Relaxed structures: HfZr2TiN4

The amount of Ta in HfZr2TiN4 was varied, by putting it in place of one Zr atom (site 1 of 2) in cells of 32 and 16 atoms. In each cell the atoms and the lattice relaxed.

HfZr2TiN4 (R3m), relaxed in LAK (VASP):
{"group": "R3m", "cell": {"a": 3.205, "c": 31.324}, "sites": [["Hf", "3a", 0, 0, 0.3778], ["N", "3a", 0, 0, 0.0043], ["N", "3a", 0, 0, 0.2483], ["N", "3a", 0, 0, 0.4956], ["N", "3a", 0, 0, 0.7515], ["Ti", "3a", 0, 0, 0.1254], ["Zr", "3a", 0, 0, 0.6253], ["Zr", "3a", 0, 0, 0.8718]]}

Ta substituting for Zr (site 1 of 2) in HfZr2TiN4 (R3m), 12.5% Ta, relaxed in PBE (VASP):
{"group": "R3m", "cell": {"a": 6.358, "c": 31.05}, "sites": [["Hf", "3a", 0, 0, 0.6219], ["Hf", "9b", 0, 0.5, 0.6222], ["N", "3a", 0, 0, 0.2479], ["N", "3a", 0, 0, 0.5042], ["N", "3a", 0, 0, 0.7516], ["N", "3a", 0, 0, 0.9966], ["N", "9b", 0.0059, 0.503, 0.7527], ["N", "9b", 0.1668, 0.3336, 0.3301], ["N", "9b", 0.1668, 0.3337, 0.581], ["N", "9b", 0.1703, 0.3406, 0.8367], ["Ta", "3a", 0, 0, 0.1278], ["Ti", "3a", 0, 0, 0.8748], ["Ti", "9b", 0.0039, 0.502, 0.8742], ["Zr", "3a", 0, 0, 0.3753], ["Zr", "9b", 0.1669, 0.3337, 0.4615], ["Zr", "9b", 0.1671, 0.3342, 0.7084]]}

Ta substituting for Zr (site 1 of 2) in HfZr2TiN4 (R3m), 12.5% Ta, relaxed in LAK (VASP):
{"group": "R3m", "cell": {"a": 6.388, "c": 31.259}, "sites": [["Hf", "3a", 0, 0, 0.622], ["Hf", "9b", 0.1667, 0.3334, 0.9556], ["N", "3a", 0, 0, 0.2483], ["N", "3a", 0, 0, 0.5043], ["N", "3a", 0, 0, 0.7517], ["N", "3a", 0, 0, 0.9958], ["N", "9b", 0.0075, 0.5038, 0.753], ["N", "9b", 0.1668, 0.3335, 0.5815], ["N", "9b", 0.1669, 0.3337, 0.3292], ["N", "9b", 0.1704, 0.3408, 0.8368], ["Ta", "3a", 0, 0, 0.1284], ["Ti", "3a", 0, 0, 0.8742], ["Ti", "9b", 0.003, 0.5015, 0.8741], ["Zr", "3a", 0, 0, 0.3751], ["Zr", "9b", 0.167, 0.334, 0.4615], ["Zr", "9b", 0.1671, 0.3341, 0.7083]]}

Ta substituting for Zr (site 1 of 2) in HfZr2TiN4 (R3m), 25% Ta, relaxed in PBE (VASP):
16
Lattice="1.5853 -2.7458 0 -1.5853 -2.7458 0 1.5853 0.9153 -20.6501" pbc="T T T"
Zr 1.585 -2.746 -19.304
N 1.585 -0.915 -17.904
Ta 0 -1.831 -16.68
N 1.585 -2.746 -15.451
Ti 1.585 -0.915 -14.278
N 0 -1.831 -13.038
Hf 1.585 -2.746 -11.748
N 1.585 -0.915 -10.472
Zr 0 -1.831 -9.064
N 1.585 -2.746 -7.708
Zr 0 -3.661 -6.359
N 0 -1.831 -5.015
Ti 1.585 -2.746 -3.858
N 0 -3.661 -2.612
Hf 0 -1.831 -1.338
N 1.585 -2.746 -0.047

Ta substituting for Zr (site 1 of 2) in HfZr2TiN4 (R3m), 25% Ta, relaxed in LAK (VASP):
16
Lattice="1.593 -2.7591 0 -1.593 -2.7591 0 1.593 0.9197 -20.7813" pbc="T T T"
Zr 1.593 -2.759 -19.43
N 1.593 -0.92 -17.992
Ta 0 -1.839 -16.768
N 1.593 -2.759 -15.546
Ti 1.593 -0.92 -14.387
N 0 -1.839 -13.104
Hf 1.593 -2.759 -11.821
N 1.593 -0.92 -10.567
Zr 0 -1.839 -9.128
N 1.593 -2.759 -7.754
Zr 0 -3.679 -6.396
N 0 -1.839 -5.043
Ti 1.593 -2.759 -3.896
N 0 -3.679 -2.613
Hf 0 -1.839 -1.341
N 1.593 -2.759 -0.075
